CuInSn (Ima2)

This crystal was derived from AgInSn (Ima2) by replacing Ag by Cu.

How was it computed?
The DFT code relaxed the cell in r2SCAN, with the DFT code's soft PAW datasets, plane waves to 500 eV, Gaussian smearing of 0.1 eV. A copy was also relaxed with the hybrid HSE06, PBEsol and the machine-learned potential PET-OMat-S.

Computing times, on virtual CPUs of a shared AMD EPYC server
Method | k-points | One run
r2SCAN | 8×8×8 | 96 s on 1 CPU
PBEsol | 8×8×8 | 62 s on 1 CPU
r2SCAN+rVV10 | 8×8×8 | 66 s on 1 CPU
HSE06 | 7×7×7 | 74 s on 6 CPUs
PET-OMat-S | n/a | under 1 s on 1 CPU
One run is the wall time to compute the 6-atom cell from scratch, at fixed geometry with those k-points, plus any analysis of its bands, orbitals and charges, which differs between methods.

HSE06 tends to make a metal's bands too wide and its moments too large, so a GGA is often nearer to measurement. The density of states is a broadened average over interpolated bands, and can be 20% or more from the value at the Fermi level itself.

Where are the atoms?
The crystal is orthorhombic (Ima2). Its primitive cell in fractional coordinates:
a, b, c = 5.434, 5.434, 5.434 Å; α, β, γ = 120.25°, 104.75°, 103.98°
Cu 0.0018 0.0018 0
Cu 0.0018 0.5018 0.5
In 0.8265 0.4143 0.9122
In 0.5022 0.9143 0.0878
Sn 0.5034 0.5877 0.4157
Sn 0.172 0.0877 0.5843

What is known of its stability?
At 0 K, r2SCAN finds no imaginary vibration at the zone centre. In r2SCAN it is unstable against its elements.

What does the calculation predict?
Property | r2SCAN | HSE06 | PBEsol | PET-OMat-S
Formation energy (eV/atom) | 0.055 | −0.004 | −0.020 | 0.004
Volume per atom (Å³) | 20.04 | 20.28 | 19.64 | 20.78
Bulk modulus (GPa) | n/a | n/a | 76 | 60
Density of states at E_F (states/eV per atom) | 0.36 | 0.32 | 0.37 | n/a
Highest phonon at Γ (cm⁻¹) | 152 | 150 | 161 | 147

It has no band gap in r2SCAN. It has none in HSE06 either.